Relaxed structures: Sn3GeSi6

In Sn3GeSi6, one Si atom in 18 (site 3 of 6) was replaced by P or Bi. All runs used one cell of 30 atoms, in which the atoms and the lattice relaxed.

Sn3GeSi6 (Cm), relaxed in r2SCAN:
{"group": "Cm", "cell": {"a": 7.106, "b": 4.105, "c": 16.979, "beta": 97.99}, "sites": [["Ge", "2a", 0.4478, 0.5, 0.8429], ["Si", "2a", 0.1031, 0, 0.3095], ["Si", "2a", 0.1495, 0, 0.4489], ["Si", "2a", 0.1994, 0.5, 0.0985], ["Si", "2a", 0.352, 0, 0.0568], ["Si", "2a", 0.4008, 0.5, 0.7014], ["Si", "2a", 0.4968, 0, 0.4907], ["Sn", "2a", 0.0488, 0.5, 0.6457], ["Sn", "2a", 0.2511, 0.5, 0.2535], ["Sn", "2a", 0.3007, 0, 0.902]]}

Sn3GeSi6 (Cm), relaxed in PBEsol:
{"group": "Cm", "cell": {"a": 7.095, "b": 4.09, "c": 16.924, "beta": 98.01}, "sites": [["Ge", "2a", 0.448, 0.5, 0.8428], ["Si", "2a", 0.1029, 0, 0.3094], ["Si", "2a", 0.1497, 0, 0.449], ["Si", "2a", 0.1991, 0.5, 0.0984], ["Si", "2a", 0.3528, 0, 0.0585], ["Si", "2a", 0.4004, 0.5, 0.7012], ["Si", "2a", 0.4961, 0, 0.4894], ["Sn", "2a", 0.0484, 0.5, 0.6444], ["Sn", "2a", 0.2512, 0.5, 0.2532], ["Sn", "2a", 0.3014, 0, 0.9037]]}

Sn3GeSi6 (Cm), relaxed in r2SCAN+D3(BJ):
{"group": "Cm", "cell": {"a": 7.083, "b": 4.091, "c": 16.918, "beta": 97.99}, "sites": [["Ge", "2a", 0.0522, 0, 0.1571], ["Si", "2a", 0.0032, 0.5, 0.5092], ["Si", "2a", 0.0993, 0, 0.2986], ["Si", "2a", 0.1479, 0.5, 0.9432], ["Si", "2a", 0.3006, 0, 0.9015], ["Si", "2a", 0.3505, 0.5, 0.551], ["Si", "2a", 0.397, 0.5, 0.6906], ["Sn", "2a", 0.1992, 0.5, 0.098], ["Sn", "2a", 0.2489, 0, 0.7466], ["Sn", "2a", 0.4512, 0, 0.3542]]}

Sn3GeSi6 (Cm), relaxed in PBE0:
{"group": "Cm", "cell": {"a": 7.091, "b": 4.093, "c": 16.971, "beta": 98.03}, "sites": [["Ge", "2a", 0.4478, 0.5, 0.8431], ["Si", "2a", 0.1032, 0, 0.3093], ["Si", "2a", 0.1496, 0, 0.449], ["Si", "2a", 0.1994, 0.5, 0.0986], ["Si", "2a", 0.3522, 0, 0.0569], ["Si", "2a", 0.4004, 0.5, 0.7012], ["Si", "2a", 0.4968, 0, 0.4908], ["Sn", "2a", 0.0485, 0.5, 0.6456], ["Sn", "2a", 0.2512, 0.5, 0.2533], ["Sn", "2a", 0.3008, 0, 0.9023]]}

Sn3GeSi6 (Cm), relaxed in HSE06:
{"group": "Cm", "cell": {"a": 7.097, "b": 4.097, "c": 16.985, "beta": 98.02}, "sites": [["Ge", "2a", 0.0522, 0, 0.157], ["Si", "2a", 0.0032, 0.5, 0.5092], ["Si", "2a", 0.0996, 0, 0.2988], ["Si", "2a", 0.1478, 0.5, 0.9431], ["Si", "2a", 0.3006, 0, 0.9014], ["Si", "2a", 0.3504, 0.5, 0.551], ["Si", "2a", 0.3968, 0.5, 0.6907], ["Sn", "2a", 0.1992, 0.5, 0.0977], ["Sn", "2a", 0.2488, 0, 0.7466], ["Sn", "2a", 0.4515, 0, 0.3544]]}

P substituting for Si (site 3 of 6) in Sn3GeSi6 (Cm), 1 in 18, spin-polarized, relaxed in r2SCAN:
30
Lattice="-6.1802 3.5681 -0.0012 6.1785 3.5652 0.0006 2.0576 -1.1879 -16.6852" pbc="T T T"
Si 2.054 1.192 -15.713
Si -0.001 4.759 -15.722
Si 4.116 4.753 -15.722
Si -2.061 3.567 -15.056
Si 2.056 3.571 -15.046
Si 6.173 3.565 -15.045
Sn -2.057 3.565 -12.444
Sn 2.059 3.571 -12.436
Sn 6.174 3.563 -12.436
Si -4.12 2.389 -11.509
Si 0.005 2.375 -11.508
Si 4.11 2.371 -11.508
Si -0.034 2.397 -9.174
Si 4.15 2.392 -9.174
Si 2.061 5.91 -9.175
P 2.061 1.188 -8.538
Si -0.001 4.758 -8.504
Si 4.116 4.753 -8.503
Sn 2.058 1.189 -5.931
Sn -0.003 4.758 -5.921
Sn 4.115 4.755 -5.92
Si -2.057 3.565 -5.009
Si 2.055 3.573 -5.008
Si 6.171 3.565 -5.008
Ge 0.011 0.007 -2.626
Ge -2.071 3.573 -2.626
Ge 2.058 3.553 -2.626
Sn -0.008 2.382 -1.634
Sn 4.125 2.382 -1.638
Sn 2.057 5.936 -1.639

P substituting for Si (site 3 of 6) in Sn3GeSi6 (Cm), 1 in 18, spin-polarized, relaxed in PBEsol:
30
Lattice="-6.1623 3.5578 0 6.1571 3.5489 0 2.054 -1.1859 -16.6357" pbc="T T T"
Si 2.048 1.186 -15.653
Si 0 4.74 -15.666
Si 4.103 4.731 -15.666
Si 6.153 3.547 -14.999
Si -2.054 3.554 -15.011
Si 2.05 3.557 -14.999
Sn 6.155 3.545 -12.398
Sn -2.048 3.55 -12.407
Sn 2.053 3.556 -12.398
Si -4.106 2.383 -11.471
Si 0.006 2.364 -11.469
Si 4.096 2.358 -11.471
Si -0.027 2.384 -9.139
Si 4.13 2.374 -9.142
Si 2.054 5.895 -9.142
P 2.055 1.182 -8.526
Si -0.001 4.743 -8.49
Si 4.099 4.73 -8.49
Sn 2.051 1.184 -5.931
Sn -0.005 4.741 -5.914
Sn 4.099 4.735 -5.914
Si -2.054 3.554 -5.001
Si 2.045 3.558 -4.998
Si 6.149 3.551 -4.998
Ge 0.015 0.008 -2.62
Ge 2.052 3.535 -2.62
Ge -2.065 3.56 -2.62
Sn -0.011 2.374 -1.615
Sn 4.113 2.371 -1.622
Sn 2.048 5.911 -1.622

P substituting for Si (site 3 of 6) in Sn3GeSi6 (Cm), 1 in 18, spin-polarized, relaxed in r2SCAN+D3(BJ):
30
Lattice="-6.1542 3.5531 -0.0006 6.1521 3.5495 0.0003 2.0502 -1.1837 -16.6249" pbc="T T T"
Si 2.046 1.186 -15.66
Si 0.001 4.738 -15.67
Si 4.099 4.731 -15.669
Si 6.148 3.548 -14.985
Si -2.051 3.551 -14.996
Si 2.049 3.555 -14.986
Sn -2.047 3.549 -12.395
Sn 6.149 3.547 -12.386
Sn 2.051 3.555 -12.386
Si -4.101 2.379 -11.463
Si 0.005 2.364 -11.461
Si 4.093 2.36 -11.462
Si -0.031 2.385 -9.134
Si 4.13 2.378 -9.136
Si 2.053 5.888 -9.136
P 2.053 1.182 -8.51
Si -0.001 4.739 -8.473
Si 4.097 4.731 -8.473
Sn 2.05 1.184 -5.916
Sn -0.003 4.737 -5.901
Sn 4.098 4.734 -5.901
Si 6.146 3.55 -4.993
Si -2.049 3.55 -4.994
Si 2.047 3.556 -4.993
Ge 0.012 0.008 -2.62
Ge 2.049 3.537 -2.62
Ge -2.062 3.558 -2.62
Sn -0.009 2.372 -1.631
Sn 4.108 2.371 -1.636
Sn 2.049 5.91 -1.636

P substituting for Si (site 3 of 6) in Sn3GeSi6 (Cm), 1 in 18, spin-polarized, relaxed in PBE0:
30
Lattice="-6.1582 3.5554 0.0015 6.1565 3.5525 -0.0008 2.0558 -1.1869 -16.6833" pbc="T T T"
Si 2.053 1.184 -15.719
Si 0.004 4.738 -15.725
Si 4.107 4.733 -15.726
Si 6.157 3.549 -15.034
Si -2.047 3.551 -15.04
Si 2.055 3.555 -15.033
Sn 6.154 3.549 -12.429
Sn -2.046 3.55 -12.433
Sn 2.053 3.558 -12.428
Si -4.103 2.38 -11.502
Si 0.008 2.364 -11.501
Si 4.097 2.361 -11.503
Si -0.03 2.386 -9.164
Si 4.134 2.38 -9.166
Si 2.056 5.892 -9.165
P 2.056 1.182 -8.539
Si -0.001 4.74 -8.503
Si 4.103 4.737 -8.503
Sn -2.052 1.184 -5.926
Sn 2.055 1.182 -5.943
Sn 0 4.738 -5.926
Si -2.047 3.551 -5.013
Si 2.052 3.557 -5.015
Si 6.153 3.55 -5.016
Ge 0.011 0.006 -2.629
Ge 2.051 3.541 -2.629
Ge -2.062 3.56 -2.627
Sn -0.007 2.373 -1.636
Sn 4.111 2.372 -1.641
Sn 2.051 5.915 -1.64

P substituting for Si (site 3 of 6) in Sn3GeSi6 (Cm), 1 in 18, spin-polarized, relaxed in HSE06:
30
Lattice="-6.164 3.5588 0.0007 6.1629 3.5569 -0.0003 2.0559 -1.187 -16.6973" pbc="T T T"
Si 2.053 1.186 -15.729
Si 0.003 4.745 -15.736
Si 4.109 4.74 -15.737
Si -2.051 3.556 -15.055
Si 2.055 3.56 -15.049
Si 6.162 3.555 -15.049
Sn -2.049 3.555 -12.446
Sn 2.055 3.563 -12.441
Sn 6.159 3.554 -12.442
Si -4.108 2.384 -11.514
Si 0.008 2.367 -11.514
Si 4.1 2.364 -11.515
Si -0.028 2.388 -9.176
Si 4.135 2.383 -9.176
Si 2.056 5.901 -9.176
Si -2.055 1.186 -8.51
P 2.056 1.184 -8.544
Si -0.001 4.744 -8.51
Sn -2.054 1.186 -5.93
Sn 2.056 1.185 -5.945
Sn 0 4.744 -5.93
Si -2.049 3.555 -5.017
Si 2.054 3.562 -5.018
Si 6.159 3.555 -5.018
Ge 0.01 0.006 -2.63
Ge 2.054 3.545 -2.63
Ge -2.064 3.563 -2.629
Sn -0.007 2.375 -1.635
Sn 4.115 2.375 -1.64
Sn 2.053 5.922 -1.639

Bi substituting for Si (site 3 of 6) in Sn3GeSi6 (Cm), 1 in 18, spin-polarized, relaxed in r2SCAN:
30
Lattice="-6.2373 3.6011 -0.0022 6.2383 3.6029 0.0011 2.0745 -1.1977 -16.8178" pbc="T T T"
Si 2.078 1.202 -15.865
Si -2.084 1.208 -15.836
Si -0.008 4.804 -15.836
Si 0.008 0.01 -15.188
Si -2.097 3.612 -15.18
Si 2.075 3.591 -15.188
Sn 0.016 0.011 -12.576
Sn -2.099 3.613 -12.571
Sn 2.078 3.583 -12.576
Si -0.031 2.419 -11.661
Si 4.186 2.421 -11.659
Si 2.077 5.97 -11.66
Si -0.262 2.553 -9.337
Si 4.42 2.556 -9.334
Si 2.077 5.701 -9.335
Si -2.08 1.202 -8.571
Bi 2.078 1.202 -8.643
Si -0.002 4.803 -8.571
Sn -2.081 1.203 -5.951
Sn -0.003 4.803 -5.951
Sn 2.076 1.203 -5.751
Si -2.053 3.587 -4.987
Si 2.079 3.638 -4.988
Si 6.207 3.586 -4.987
Ge -2.069 3.596 -2.6
Ge 2.082 3.621 -2.601
Ge 6.223 3.591 -2.6
Sn -4.159 2.412 -1.626
Sn 0.01 2.396 -1.646
Sn 4.148 2.397 -1.623

Bi substituting for Si (site 3 of 6) in Sn3GeSi6 (Cm), 1 in 18, spin-polarized, relaxed in PBEsol:
30
Lattice="-6.2268 3.595 0.0011 6.2178 3.5795 -0.0005 2.0776 -1.1995 -16.7716" pbc="T T T"
Si -2.073 1.201 -15.775
Si 2.078 1.19 -15.812
Si -0.007 4.78 -15.775
Si 0.015 0.007 -15.14
Si -2.091 3.597 -15.132
Si 2.071 3.568 -15.14
Sn 0.024 0.01 -12.535
Sn -2.095 3.599 -12.53
Sn 2.073 3.559 -12.535
Si -0.033 2.409 -11.618
Si 4.176 2.404 -11.622
Si 2.067 5.94 -11.621
Si -0.269 2.545 -9.299
Si 4.422 2.541 -9.305
Si 2.07 5.659 -9.304
Bi 2.074 1.192 -8.665
Si -0.003 4.786 -8.548
Si 4.141 4.774 -8.548
Sn -2.076 1.2 -5.942
Sn -0.008 4.783 -5.942
Sn 2.069 1.195 -5.776
Si -2.062 3.58 -4.981
Si 2.066 3.619 -4.981
Si 6.186 3.566 -4.982
Ge -2.065 3.582 -2.598
Ge 2.08 3.598 -2.6
Ge 6.212 3.564 -2.6
Sn -4.152 2.407 -1.603
Sn 0.006 2.386 -1.63
Sn 4.136 2.382 -1.604

Bi substituting for Si (site 3 of 6) in Sn3GeSi6 (Cm), 1 in 18, spin-polarized, relaxed in r2SCAN+D3(BJ):
30
Lattice="-6.2171 3.5894 -0.0017 6.2167 3.5888 0.0008 2.0689 -1.1945 -16.7599" pbc="T T T"
Si -2.076 1.203 -15.786
Si 2.072 1.196 -15.817
Si -0.008 4.786 -15.786
Si 0.011 0.01 -15.129
Si -2.091 3.6 -15.121
Si 2.069 3.575 -15.129
Sn 0.018 0.011 -12.525
Sn -2.093 3.601 -12.521
Sn 2.071 3.568 -12.525
Si -0.031 2.411 -11.616
Si 4.173 2.412 -11.614
Si 2.069 5.948 -11.615
Si -0.262 2.544 -9.298
Si 4.407 2.546 -9.297
Si 2.071 5.678 -9.298
Bi 2.071 1.197 -8.621
Si -2.073 1.197 -8.538
Si -0.001 4.786 -8.538
Sn -2.074 1.199 -5.93
Sn -0.003 4.786 -5.93
Sn 2.069 1.198 -5.741
Si -2.049 3.576 -4.975
Si 2.071 3.624 -4.975
Si 6.186 3.572 -4.974
Ge -2.064 3.584 -2.596
Ge 2.075 3.606 -2.596
Ge 6.204 3.577 -2.595
Sn -4.146 2.403 -1.626
Sn 0.008 2.388 -1.647
Sn 4.135 2.388 -1.624
